BaIrO5 (P-1)

The starting structure is a calculated one from the Alexandria database (agm005728197).

We optimised the atoms and lattice with plane-wave r2SCAN in our DFT code, keeping the symmetry. We then ran the hybrid HSE06 (our DFT code) on the result. For comparison we relaxed it with PBEsol (our DFT code).

Computing times, on virtual CPUs of a shared AMD EPYC server
Method | k-points | One run
r2SCAN (our DFT code) | 7×6×5 | 2.5 min on 1 CPU
r2SCAN (VASP) | 7×6×5 | not given
PBEsol (our DFT code) | 7×6×5 | 94 s on 1 CPU
r2SCAN+D3(BJ) (our DFT code) | 7×6×5 | 1.7 min on 4 CPUs
MS-PBEl (VASP) | 7×6×5 | not given
HSE06 (our DFT code) | 7×6×5 | 77 s on 8 CPUs
HSE12s (our DFT code) | 7×6×5 | 84 s on 8 CPUs
One run is the wall time to compute the 14-atom cell from scratch, at fixed geometry with those k-points, plus any analysis of its bands, orbitals and charges, which differs between methods.

HSE06 tends to make a metal's bands too wide and its moments too large, so a GGA is often nearer to measurement. The density of states is a broadened average over interpolated bands, and can be 20% or more from the value at the Fermi level itself.

{"space_group": "P-1 (No. 2)", "abc_angstrom": [4.834, 5.978, 6.884], "angles": [78.15, 83.33, 89.98], "sites": [["O", "2i", 0.1792, 0.7127, 0.1493], ["O", "2i", 0.7278, 0.1578, 0.5206], ["O", "2i", 0.2837, 0.4022, 0.486], ["O", "2i", 0.3376, 0.0687, 0.8283], ["O", "2i", 0.6453, 0.4914, 0.1736], ["Ba", "2i", 0.1115, 0.2117, 0.185], ["Ir", "2i", 0.4535, 0.6839, 0.3103]]}

At 0 K, PBEsol finds no imaginary vibration at the zone centre, though the machine-learned potential MACE-MPA-0 finds a vibration that is very soft or unstable.

Property | Method and value
Formation energy (eV/atom) | r2SCAN gives −1.290, PBEsol gives −1.265
Volume per atom (Å³) | r2SCAN gives 13.81, PBEsol gives 13.48
Bulk modulus (GPa) | PBEsol gives 59
Density of states within 0.4 eV of E_F (states/eV per atom) | r2SCAN gives 0.57, HSE06 gives 0.26, PBEsol gives 0.58

It has no band gap in r2SCAN, and the states at the Fermi level are mainly O p and Ir d. It has none in HSE06 or HSE12s either. The machine-learned potential MACE-MPA-0 disagrees on the volume per atom, giving 15.42 Å³.